Computed properties of Be3Hg2S3Te2 (I-4m2)

This crystal was modelled from Cd3Zn2S3Te2 (I-4m2; itself made from CdS by substitution) by replacing Zn by Hg, then replacing Cd by Be.

The geometry is from HSE06 (VASP, 450 eV cutoff) under symmetry constraints. Single-point runs followed with MS2 (VASP). Values from r2SCAN (VASP) and the machine-learned potential PET-MAD-S 1.6 follow a separate relaxation.

Computing times, on virtual CPUs of a shared Intel Xeon server
Method | k-points | One run
HSE06 (VASP) | 3×3×3 | 5.8 min on 8 CPUs
r2SCAN (VASP) | 9×9×9 | 2.6 min on 4 CPUs
MS2 (VASP) | 9×9×9 | 12 min on 2 CPUs
PET-MAD-S 1.6 | n/a | under 1 s on 1 CPU
One run is the wall time to compute the 10-atom cell from scratch, at fixed geometry with those k-points, plus any analysis of its bands, orbitals and charges, which differs between methods. Semilocal runs correct the energies, forces and stresses of HSE06 (VASP) for a coarse k-mesh, and a single run's time leaves them out.

Spin-orbit coupling is left out of the properties listed below, though the crystal holds Hg and Te. The formation energy's elemental references include the S8 molecule. The HSE06 k-mesh is coarse, which can put its gap about 0.1 eV off.

data_Be3Hg2S3Te2
_symmetry_space_group_name_H-M 'I-4m2'
_symmetry_Int_Tables_number 119
_cell_length_a 3.88
_cell_length_b 3.88
_cell_length_c 28.788
_cell_angle_alpha 90
_cell_angle_beta 90
_cell_angle_gamma 90
loop_
_atom_site_label
_atom_site_fract_x
_atom_site_fract_y
_atom_site_fract_z
S1 0.5 0 0.25
S2 0.5 0 0.0372
Hg1 0 0 0.193
Be1 0 0 0
Be2 0 0 0.4248
Te1 0 0.5 0.1243

Method | Band gap (eV) | Formation energy (eV/atom) | Volume per atom (Å³) | Bulk modulus (GPa)
HSE06 | 0.90 | −0.487 | 21.67 | n/a
r2SCAN | 0.38 | −0.487 | 21.90 | n/a
PET-MAD-S 1.6 | n/a | −0.527 | 21.75 | 64
MS2 | 0.25 | n/a | n/a | n/a

In HSE06 the gap is indirect; the conduction edge is mainly Hg s, S s and Te p.

At 0 K, PET-MAD-S 1.6 finds a vibration that is very soft or unstable.